Relaxed structures: Al2TeSe

One point defect at a time was put into a sheet of Al2TeSe: Se vacancy; Te-on-Se antisite; Te vacancy. The perfect cell has 36 atoms. Its lattice was held, and the atoms relaxed.

A neutral Se vacancy in a sheet of Al2TeSe, 36-atom cell, relaxed in PBEsol (VASP):
35
Lattice="11.6749 0 0 -5.8374 10.1107 0 0 0 18.0482" pbc="T T F"
Se 7.783 4.494 6.427
Se 1.946 7.864 6.457
Se 5.74 1.111 6.591
Se 9.827 1.111 6.591
Se 0.06 4.415 6.591
Se 3.832 4.415 6.591
Se -1.984 7.955 6.591
Se 5.875 7.955 6.591
Al 0.285 0.164 7.637
Al 3.607 0.164 7.637
Al 1.946 3.041 7.637
Al 5.863 3.385 7.585
Al 9.704 3.385 7.585
Al 0.014 6.749 7.578
Al 3.877 6.749 7.578
Al 7.783 6.711 7.585
Al 1.946 10.094 7.578
Al 5.899 3.406 10.15
Al 9.668 3.406 10.15
Al 7.783 6.669 10.15
Al 0.023 6.754 10.134
Al 3.869 6.754 10.134
Al 1.946 10.084 10.134
Al 0.14 0.081 10.231
Al 3.752 0.081 10.231
Al 1.946 3.209 10.231
Te 5.829 1.126 11.465
Te 9.738 1.126 11.465
Te 0.002 4.485 11.465
Te 3.889 4.485 11.465
Te -1.952 7.87 11.465
Te 1.946 7.864 11.544
Te 5.844 7.87 11.465
Te 7.783 4.494 11.633
Te 1.946 1.123 11.844

A neutral Te-on-Se antisite in a sheet of Al2TeSe, 36-atom cell, relaxed in PBEsol (VASP):
36
Lattice="11.6749 0 0 -5.8374 10.1107 0 0 0 18.0482" pbc="T T F"
Te 1.946 1.123 6.32
Se 5.877 1.125 6.505
Se 9.69 1.125 6.505
Se -0.021 4.527 6.505
Se 3.913 4.527 6.505
Se 7.783 4.494 6.548
Se -1.928 7.829 6.505
Se 5.819 7.829 6.505
Se 1.946 7.864 6.553
Al 7.783 0.007 7.634
Al -1.937 3.365 7.62
Al 5.829 3.365 7.62
Al 1.946 3.479 7.605
Al -0.006 6.737 7.634
Al 3.898 6.737 7.634
Al -3.892 6.751 7.62
Al -1.852 10.057 7.605
Al 5.744 10.057 7.605
Al 7.783 0.007 10.204
Al -1.93 3.361 10.188
Al 1.946 3.418 10.169
Al 5.822 3.361 10.188
Al -0.006 6.737 10.204
Al 3.898 6.737 10.204
Al -3.892 6.759 10.188
Al -1.904 10.087 10.169
Al 5.796 10.087 10.169
Te 1.946 1.123 11.453
Te 7.783 4.494 11.526
Te 5.835 1.126 11.576
Te 9.731 1.126 11.576
Te -0.001 4.491 11.576
Te 3.892 4.491 11.576
Te -1.949 7.865 11.576
Te 1.946 7.864 11.562
Te 5.841 7.865 11.576

A neutral Te vacancy in a sheet of Al2TeSe, 36-atom cell, relaxed in PBEsol (VASP):
35
Lattice="11.6749 0 0 -5.8374 10.1107 0 0 0 18.0482" pbc="T T F"
Se 1.946 1.123 6.25
Se 7.783 4.494 6.437
Se 1.946 7.864 6.525
Se 5.83 1.121 6.603
Se 9.737 1.121 6.603
Se 0.006 4.488 6.603
Se 3.886 4.488 6.603
Se -1.948 7.872 6.603
Se 5.839 7.872 6.603
Al 0.118 0.068 7.574
Al 3.774 0.068 7.574
Al 1.946 3.234 7.574
Al 5.887 3.399 7.633
Al 9.679 3.399 7.633
Al 7.783 6.683 7.633
Al 0.024 6.754 7.665
Al 3.868 6.754 7.665
Al 1.946 10.083 7.665
Al 0.434 0.251 10.139
Al 3.458 0.251 10.139
Al 1.946 2.869 10.139
Al 5.907 3.41 10.198
Al 9.66 3.41 10.198
Al 7.783 6.66 10.198
Al 0.038 6.762 10.227
Al 3.854 6.762 10.227
Al 1.946 10.067 10.227
Te 5.683 1.109 11.443
Te 9.884 1.109 11.443
Te 0.09 4.367 11.443
Te 3.802 4.367 11.443
Te -2.011 8.005 11.443
Te 5.903 8.005 11.443
Te 7.783 4.494 11.701
Te 1.946 7.864 11.671
